Relaxed structures: BeCd3Hg3S7

In BeCd3Hg3S7, every Cd atom was replaced by Mg or Zn. Each began in the structure of BeCd3Hg3S7, and the atoms and the lattice relaxed within its symmetry.

BeZn3Hg3S7 (R3m), held on the lattice of BeCd3Hg3S7, relaxed in LDA (VASP):
{"group": "R3m", "cell": {"a": 3.996, "c": 69.589}, "sites": [["Be", "3a", 0, 0, 0.4334], ["Hg", "3a", 0, 0, 0.0009], ["Hg", "3a", 0, 0, 0.5697], ["Hg", "3a", 0, 0, 0.7205], ["S", "3a", 0, 0, 0.0377], ["S", "3a", 0, 0, 0.1754], ["S", "3a", 0, 0, 0.3182], ["S", "3a", 0, 0, 0.4636], ["S", "3a", 0, 0, 0.6067], ["S", "3a", 0, 0, 0.7576], ["S", "3a", 0, 0, 0.887], ["Zn", "3a", 0, 0, 0.1415], ["Zn", "3a", 0, 0, 0.2844], ["Zn", "3a", 0, 0, 0.8533]]}
